Relaxed structures: HfO2

The outermost plane of O on both faces of a (100) film of HfO2 was replaced by S or Se. The film has 12 atoms in its cell. They relaxed, at the in-plane lattice that an earlier step gave it.

A (100) film of HfO2, about 10 Å thick, relaxed in PBE (VASP):
12
Lattice="4.8595 0 0 0 3.2244 0 0 0 22.1821" pbc="T T F"
O 3.168 1.612 6.458
Hf 2.6 0 7.46
O 1.382 1.612 8.311
O 3.91 0 8.952
Hf 0.1 1.612 9.866
O 0.988 0 10.811
O 3.418 1.612 11.372
Hf 2.53 0 12.316
O 1.481 1.612 13.23
O 3.812 0 13.871
Hf 0.17 1.612 14.722
O 0.739 0 15.724

A (100) film of HfO2, about 10 Å thick, with S for the outermost O, relaxed in PBE (VASP):
12
Lattice="4.8595 0 0 0 3.2244 0 0 0 22.2665" pbc="T T F"
S 3.364 1.612 5.976
Hf 2.502 0 7.552
O 1.384 1.612 8.361
O 3.874 0 9.019
Hf 0.045 1.612 9.909
O 0.979 0 10.836
O 3.409 1.612 11.431
Hf 2.475 0 12.358
O 1.445 1.612 13.248
O 3.814 0 13.906
Hf 0.073 1.612 14.715
S 0.934 0 16.29

A (100) film of HfO2, about 10 Å thick, with Se for the outermost O, relaxed in PBE (VASP):
12
Lattice="4.8595 0 0 0 3.2244 0 0 0 22.2665" pbc="T T F"
Se 3.41 1.612 5.828
Hf 2.478 0 7.563
O 1.388 1.612 8.366
O 3.868 0 9.02
Hf 0.031 1.612 9.91
O 0.973 0 10.835
O 3.403 1.612 11.431
Hf 2.461 0 12.357
O 1.438 1.612 13.247
O 3.818 0 13.901
Hf 0.048 1.612 14.704
Se 0.981 0 16.439
